Crystal record: Ir3Co4 (Immm)

The starting structure is a calculated one from the Alexandria database (agm003289977).

How was it computed?
Structure relaxed by PBEsol in the program VASP. Also run on that structure: r2SCAN (Quantum ESPRESSO). Relaxed separately: the machine-learned potential SevenNet-0 and BEEF-vdW (VASP).

Computing times, on virtual CPUs of a shared Intel Xeon server
Method | k-points | One run
PBEsol (VASP) | 15×15×15 | not given
BEEF-vdW (VASP) | 15×15×15 | not given
r2SCAN (Quantum ESPRESSO) | 15×15×15 | 74 min on 16 CPUs
SevenNet-0 | n/a | under 1 s on 1 CPU
PBEsol+DMFT (w2dynamics) | 14×14×14 | not given
One run is the wall time to compute the 7-atom cell from scratch, at fixed geometry with those k-points, plus any analysis of its bands, orbitals and charges, which differs between methods. DMFT's k-points and times are for primitive cells, which can have fewer atoms, and one run covers its bands and all the iterations of its loop.

BEEF-vdW is a GGA with nonlocal correlation for dispersion forces, fitted with surface chemistry in mind. The density of states is a broadened average over interpolated bands, and can be 20% or more from the value at the Fermi level itself. The spins were started parallel, and another order may lie lower. The k-mesh alone can make changes of about 3% in the density of states, so its trend here is hardly resolved.

Where are the atoms?
The crystal is orthorhombic (Immm). Its primitive cell in POSCAR format:
Ir3Co4
1.0
-2.6064 0 0
0 3.5443 0
1.3032 -1.7722 -9.011
Co Ir
4 3
Direct
0.715 0.715 0.4299
0.285 0.285 0.5701
0.572 0.572 0.1439
0.428 0.428 0.8561
0 0 0
0.8543 0.8543 0.7085
0.1457 0.1457 0.2915

What is known of its stability?
At 0 K, SevenNet-0 finds no imaginary vibration in a supercell of 56 atoms. In PBEsol it is unstable against its elements.

What does the calculation predict?
Property | Method and value
Formation energy (eV/atom) | PBEsol gives 0.030, SevenNet-0 gives 0.035
Spin moment per atom (μB) | PBEsol gives 0.57, r2SCAN gives 1.46, BEEF-vdW gives 0.78
Volume per atom (Å³) | PBEsol gives 11.89, SevenNet-0 gives 12.43
Bulk modulus (GPa) | SevenNet-0 gives 264
Density of states at E_F (states/eV per atom) | PBEsol gives 1.30, r2SCAN gives 1.12, BEEF-vdW gives 1.42

It has no band gap in PBEsol, and the states at the Fermi level are mainly Co d and Ir d. In Quantum ESPRESSO, PBEsol gives a spin moment per atom of 0.66 μB. Dynamical mean-field theory (PBEsol+DMFT in w2dynamics; U = 7.3 eV and J = 0.88 eV on Co d) describes the paramagnet at 600 K. Such results depend on U and J. The paramagnet is a Fermi liquid. It has a mass enhancement of 1.6 and no large unscreened d moment.